WCr2B3 (C2/m)

WCr2B3 was modelled from WCr2B3 (Amm2; itself made from CrB by substitution) by rearranging the Cr and W atoms into a pattern of space group C2/m.

GPAW relaxed the cell in PBEsol, with GPAW's PBE PAW data sets, plane waves to 550 eV, Gaussian smearing of 0.1 eV. That geometry also served for r2SCAN (VASP). A copy was also relaxed with the machine-learned potential SevenNet-0.

Computing times, on virtual CPUs of a shared server
Method | k-points | One run
PBEsol (GPAW) | 4×11×11 | 4.2 min on 8 CPUs
r2SCAN (VASP) | 4×11×11 | not given
SevenNet-0 | n/a | under 1 s on 1 CPU
One run is the wall time to compute the 12-atom cell from scratch, at fixed geometry with those k-points, plus any analysis of its bands, orbitals and charges, which differs between methods.

The density of states is a broadened average over interpolated bands, and can be 20% or more from the value at the Fermi level itself. The properties listed below are for a state with no moment on Cr. The k-mesh alone can make changes of about 3% in the density of states, so its trend here is hardly resolved.

The crystal is monoclinic (C2/m). Its primitive cell in POSCAR format:
WCr2B3
1.0
0 8.8826 -0.0345
-1.5051 -0.0156 4.017
1.5051 -0.0156 4.017
B Cr W
6 4 2
Direct
0.4886 0.4444 0.4444
0.3294 0.5716 0.5716
0.1706 0.4382 0.4382
0.0114 0.5654 0.5654
0.8418 0.438 0.438
0.6582 0.5718 0.5718
0.489 0.1499 0.1499
0.1714 0.1473 0.1473
0.011 0.8599 0.8599
0.3286 0.8625 0.8625
0.8408 0.1505 0.1505
0.6592 0.8593 0.8593

At 0 K, SevenNet-0 finds no imaginary vibration in a supercell of 48 atoms. In PBEsol another ordering, of space group Cmcm, lies 13 meV/atom lower.

Property | PBEsol | SevenNet-0 | r2SCAN
Formation energy (eV/atom) | −0.494 | −0.553 | n/a
Volume per atom (Å³) | 8.95 | 9.24 | n/a
Bulk modulus (GPa) | n/a | 317 | n/a
Density of states within 0.4 eV of E_F (states/eV per atom) | 0.62 | n/a | 0.56

It has no band gap in PBEsol, and the states at the Fermi level are mainly Cr d.